Relaxed structures: TiCo3Ni5

In TiCo3Ni5, every Ni atom was replaced by Fe, Pd or Pt. Each began in the structure of TiCo3Ni5, and the atoms and the lattice relaxed within its symmetry.

TiCo3Ni5 (Imm2), spin-polarized, relaxed in r2SCAN (VASP) (doubtful):
{"group": "Imm2", "cell": {"a": 3.574, "b": 7.422, "c": 7.506}, "sites": [["Co", "2a", 0, 0, 0.3408], ["Co", "4d", 0, 0.3307, 0.3262], ["Ni", "2a", 0, 0, 0.6639], ["Ni", "4d", 0, 0.3293, 0.6706], ["Ni", "4d", 0, 0.3357, 0.0002], ["Ti", "2a", 0, 0, 0.0014]]}

TiFe5Co3 (Imm2), spin-polarized, relaxed in PBEsol (VASP) (doubtful):
{"group": "Imm2", "cell": {"a": 2.867, "b": 8.384, "c": 8.453}, "sites": [["Co", "2a", 0, 0, 0.3349], ["Co", "4d", 0, 0.3301, 0.3304], ["Fe", "2a", 0, 0, 0.6655], ["Fe", "4d", 0, 0.3306, 0.6694], ["Fe", "4d", 0, 0.335, 0.0001], ["Ti", "2a", 0, 0, 0.9996]]}

TiCo3Pd5 (Imm2), spin-polarized, relaxed in PBEsol (VASP):
{"group": "Imm2", "cell": {"a": 3.725, "b": 7.99, "c": 8.022}, "sites": [["Co", "2a", 0, 0, 0.3348], ["Co", "4d", 0, 0.339, 0.3352], ["Pd", "2a", 0, 0, 0.676], ["Pd", "4d", 0, 0.3307, 0.9939], ["Pd", "4d", 0, 0.3356, 0.6669], ["Ti", "2a", 0, 0, 0.9972]]}

TiCo3Pt5 (Imm2), spin-polarized, relaxed in PBEsol (VASP):
{"group": "Imm2", "cell": {"a": 3.738, "b": 8.081, "c": 8.055}, "sites": [["Co", "2a", 0, 0, 0.3343], ["Co", "4d", 0, 0.3352, 0.3348], ["Pt", "2a", 0, 0, 0.6798], ["Pt", "4d", 0, 0.3304, 0.9933], ["Pt", "4d", 0, 0.3363, 0.6651], ["Ti", "2a", 0, 0, 0.9995]]}

TiCo3Pt5 (Imm2), held on the lattice of TiCo3Ni5, relaxed in r2SCAN (VASP):
{"group": "Imm2", "cell": {"a": 3.574, "b": 7.422, "c": 7.506}, "sites": [["Co", "2a", 0, 0, 0.3306], ["Co", "4d", 0, 0.3384, 0.3369], ["Pt", "2a", 0, 0, 0.679], ["Pt", "4d", 0, 0.3295, 0.9941], ["Pt", "4d", 0, 0.3359, 0.665], ["Ti", "2a", 0, 0, 0.9984]]}

TiCo3Pt5 (Imm2), held on the lattice of TiCo3Ni5, relaxed in PBEsol (VASP):
{"group": "Imm2", "cell": {"a": 3.52, "b": 7.398, "c": 7.433}, "sites": [["Co", "2a", 0, 0, 0.3308], ["Co", "4d", 0, 0.3385, 0.3369], ["Pt", "2a", 0, 0, 0.6782], ["Pt", "4d", 0, 0.3296, 0.9944], ["Pt", "4d", 0, 0.3361, 0.6653], ["Ti", "2a", 0, 0, 0.9977]]}
